Sn3SbAs2 (Immm)

Sn3SbAs2 was modelled from SnAs (Fm-3m) by replacing 33.3% of the As by Sb in an ordered pattern.

PBE: plane-wave DFT (VASP), gave the structure
PET-OMAD-S: machine-learned potential, relaxed for itself

Computing times, on virtual CPUs of a shared server
Method | k-points | One run
PBE (VASP) | 9×9×9 | 3.3 min on 1 CPU
r2SCAN (VASP) | 9×9×9 | 3.2 min on 4 CPUs
PET-OMAD-S | n/a | under 1 s on 1 CPU
One run is the wall time to compute the 6-atom cell from scratch, at fixed geometry with those k-points, plus any analysis of its bands, orbitals and charges, which differs between methods.

A machine-learned potential finds that this structure, once disturbed, distorts and gains at least 11 meV per atom. The plasma energy is the unscreened one, from the bands' slopes on the Fermi surface, which was sampled on a fine grid of its own, and not on the k-mesh. It is not the plasmon's energy, which is shifted by transitions between bands. Among metals that have been measured, Drude fits to optical data mostly come within 10% of such values for simple and noble metals. They are up to about 40% lower for transition metals and their compounds, and lower still for strongly correlated ones. The mean over directions is a root mean square. The product ρλ of resistivity and mean free path follows from the Fermi surface alone, which was sampled on a fine grid of its own, and not on the k-mesh. It assumes one mean free path λ for all electrons, and gives neither ρ nor λ by itself. The smaller it is, the less resistivity a thin film's or wire's surfaces add. As a guide to real films it is rough: among metals that have been measured, fits to resistivity against thickness match it for some, and are larger for most, at times tenfold. The mean over directions is a harmonic one.

Formation energy (eV/atom): PBE gives −0.020, PET-OMAD-S gives −0.059
Volume per atom (Å³): PBE gives 26.24, PET-OMAD-S gives 24.91
Drude plasma energy (mean over directions), in eV: PBE gives 7.84
Resistivity times mean free path, ρλ (mean over directions), in 10⁻¹⁶ Ω m²: PBE gives 10.4

It has no band gap in PBE.

At 0 K, local-orbital LDA in the program CP2K finds a vibration that is very soft or unstable.

Orthorhombic, Immm (No. 71), with a = 4.186 Å, b = 5.963 Å, c = 12.615 Å
Sb 2a (0, 0, 0)
As 4i (0, 0, 0.3350)
Sn 2d (0, 1/2, 0), 4j (1/2, 0, 0.1790)